Crystal record: BaCr2GaO8 (P-3)

The starting structure is a calculated one from the Alexandria database (agm004878359).

Method
r2SCAN: meta-GGA DFT (VASP), gave the structure
PBEsol: plane-wave DFT (VASP), relaxed for itself

Computing times, on virtual CPUs of a shared Intel Xeon server
Method | k-points | One run
r2SCAN (VASP) | 8×8×5 | 4.6 min on 16 CPUs
PBEsol (VASP) | 8×8×5 | 2.2 min on 16 CPUs
TM (VASP) | 8×8×5 | 6.3 min on 8 CPUs
One run is the wall time to compute the 12-atom cell from scratch, at fixed geometry with those k-points, plus any analysis of its bands, orbitals and charges, which differs between methods.

A machine-learned potential finds that this structure, once disturbed, distorts and gains at least 9 meV per atom. r2SCAN tends to overstate a metal's moments. r2SCAN often misses the gap of magnetic compounds like this one. The density of states is a broadened average over interpolated bands, and can be 20% or more from the value at the Fermi level itself. The spins were started parallel.

Structure
The crystal is trigonal (P-3). Its primitive cell in fractional coordinates:
a, b, c = 5.155, 5.155, 7.349 Å; α, β, γ = 90°, 90°, 120°
O 0.3333 0.6667 0.0449
O 0.6667 0.3333 0.9551
O 0.0588 0.3249 0.3361
O 0.9412 0.6751 0.6639
O 0.6751 0.7339 0.3361
O 0.3249 0.2661 0.6639
O 0.2661 0.9412 0.3361
O 0.7339 0.0588 0.6639
Cr 0.3333 0.6667 0.2706
Cr 0.6667 0.3333 0.7294
Ga 0 0 0.5
Ba 0 0 0

Properties
Property | Method and value
Formation energy (eV/atom) | r2SCAN gives −2.157, PBEsol gives −2.126
Spin moment per atom (μB) | r2SCAN gives 0.08, PBEsol gives 0.08
Volume per atom (Å³) | r2SCAN gives 14.09, PBEsol gives 13.95
Density of states within 0.4 eV of E_F (states/eV per atom) | r2SCAN gives 0.42, PBEsol gives 0.50

It has no band gap in r2SCAN, and the states at the Fermi level are mainly Cr d and O p.